Relaxed structures: In2PAs

Films of In2PAs with (11-20) faces were cut to different thicknesses. Each has the bulk's composition, and bare surfaces. Indices refer to the conventional cell of the ordered crystal (R3m). On the cubic axes of the simpler crystal in which P and As aren't told apart, (11-20) is of the type {110}. The in-plane lattice was held at the bulk's, and all atoms relaxed.

The (11-20) surface of In2PAs (R3m), 8.4 Å film, relaxed in PBEsol (GPAW):
16
Lattice="7.3173 0 0 -2.4364 6.8954 0 0 0 19.3334" pbc="T T F"
As 6.116 0.837 6.127
P 1.23 4.314 6.331
In -0.976 3.29 6.98
In 1.438 6.731 7.025
In 7.237 0.111 8.412
In 2.276 3.51 8.509
P 2.322 0.947 8.67
As 4.757 4.393 8.712
As 5.976 0.945 10.621
P 1.104 4.395 10.663
In 3.494 0.063 10.824
In 6.019 3.559 10.922
In 2.656 3.283 12.308
In -2.194 6.738 12.353
P 2.448 0.866 13.003
As 4.898 4.284 13.206

The (11-20) surface of In2PAs (R3m), 10.6 Å film, relaxed in PBEsol (GPAW):
20
Lattice="7.3173 0 0 -2.4364 6.8954 0 0 0 21.4446" pbc="T T F"
As 6.162 0.792 6.16
P 1.281 4.29 6.348
In -0.939 3.268 6.914
In 1.459 6.714 7.008
In 7.234 0.11 8.494
P 2.328 0.946 8.636
In 2.281 3.511 8.57
As 4.762 4.386 8.597
In 3.517 0.047 10.722
As 6.026 0.902 10.722
In 6.051 3.534 10.722
P 1.149 4.368 10.722
P 2.328 0.946 12.809
As 4.762 4.386 12.848
In 2.281 3.511 12.875
In 7.234 0.11 12.951
In 1.459 6.714 14.437
In -0.939 3.268 14.53
P 1.281 4.29 15.097
As 6.162 0.792 15.284
